Relaxed structures: CdZn3S3Se

In CdZn3S3Se, every Zn atom was replaced by Be or Mg. Each began in the structure of CdZn3S3Se, and the atoms and the lattice relaxed within its symmetry.

CdZn3S3Se (Pmm2), relaxed in PBEsol+D3(BJ)-ATM (our DFT code):
{"group": "Pmm2", "cell": {"a": 3.873, "b": 3.873, "c": 11.067}, "sites": [["Cd", "1a", 0, 0, 0.9965], ["S", "1b", 0, 0.5, 0.1375], ["S", "1b", 0, 0.5, 0.6256], ["S", "1c", 0.5, 0, 0.8557], ["Se", "1c", 0.5, 0, 0.3812], ["Zn", "1a", 0, 0, 0.5102], ["Zn", "1d", 0.5, 0.5, 0.2521], ["Zn", "1d", 0.5, 0.5, 0.7412]]}

CdZn3S3Se (Pmm2), relaxed in WC (SIESTA):
{"group": "Pmm2", "cell": {"a": 3.903, "b": 3.904, "c": 11.133}, "sites": [["Cd", "1a", 0, 0, 0.9962], ["S", "1b", 0, 0.5, 0.1368], ["S", "1b", 0, 0.5, 0.6262], ["S", "1c", 0.5, 0, 0.8557], ["Se", "1c", 0.5, 0, 0.3812], ["Zn", "1a", 0, 0, 0.5116], ["Zn", "1d", 0.5, 0.5, 0.2506], ["Zn", "1d", 0.5, 0.5, 0.7417]]}

CdBe3S3Se (Pmm2), relaxed in PBEsol+D3(BJ)-ATM (our DFT code):
{"group": "Pmm2", "cell": {"a": 3.561, "b": 3.562, "c": 10.527}, "sites": [["Be", "1a", 0, 0, 0.5098], ["Be", "1d", 0.5, 0.5, 0.265], ["Be", "1d", 0.5, 0.5, 0.7284], ["Cd", "1a", 0, 0, 0.9968], ["S", "1b", 0, 0.5, 0.1594], ["S", "1b", 0, 0.5, 0.6185], ["S", "1c", 0.5, 0, 0.8344], ["Se", "1c", 0.5, 0, 0.3876]]}

CdBe3S3Se (Pmm2), relaxed in r2SCAN+D3(BJ) (our DFT code):
{"group": "Pmm2", "cell": {"a": 3.596, "b": 3.597, "c": 10.64}, "sites": [["Be", "1a", 0, 0, 0.5095], ["Be", "1d", 0.5, 0.5, 0.2655], ["Be", "1d", 0.5, 0.5, 0.7282], ["Cd", "1a", 0, 0, 0.9969], ["S", "1b", 0, 0.5, 0.1594], ["S", "1b", 0, 0.5, 0.6183], ["S", "1c", 0.5, 0, 0.8346], ["Se", "1c", 0.5, 0, 0.3877]]}

CdMg3S3Se (Pmm2), relaxed in PBEsol+D3(BJ)-ATM (our DFT code):
{"group": "Pmm2", "cell": {"a": 4.053, "b": 4.054, "c": 11.351}, "sites": [["Cd", "1a", 0, 0, 0.9961], ["Mg", "1a", 0, 0, 0.5106], ["Mg", "1d", 0.5, 0.5, 0.244], ["Mg", "1d", 0.5, 0.5, 0.7493], ["S", "1b", 0, 0.5, 0.1255], ["S", "1b", 0, 0.5, 0.6303], ["S", "1c", 0.5, 0, 0.867], ["Se", "1c", 0.5, 0, 0.3772]]}

CdMg3S3Se (Pmm2), relaxed in r2SCAN+D3(BJ) (our DFT code):
{"group": "Pmm2", "cell": {"a": 4.077, "b": 4.077, "c": 11.465}, "sites": [["Cd", "1a", 0, 0, 0.9962], ["Mg", "1a", 0, 0, 0.5103], ["Mg", "1d", 0.5, 0.5, 0.2454], ["Mg", "1d", 0.5, 0.5, 0.7482], ["S", "1b", 0, 0.5, 0.1273], ["S", "1b", 0, 0.5, 0.6296], ["S", "1c", 0.5, 0, 0.8654], ["Se", "1c", 0.5, 0, 0.3778]]}

CdMg3S3Se (Pmm2), relaxed in WC (SIESTA):
{"group": "Pmm2", "cell": {"a": 4.11, "b": 4.11, "c": 11.503}, "sites": [["Cd", "1a", 0, 0, 0.0038], ["Mg", "1a", 0, 0, 0.49], ["Mg", "1d", 0.5, 0.5, 0.249], ["Mg", "1d", 0.5, 0.5, 0.7572], ["S", "1b", 0, 0.5, 0.131], ["S", "1c", 0.5, 0, 0.369], ["S", "1c", 0.5, 0, 0.8763], ["Se", "1b", 0, 0.5, 0.6237]]}
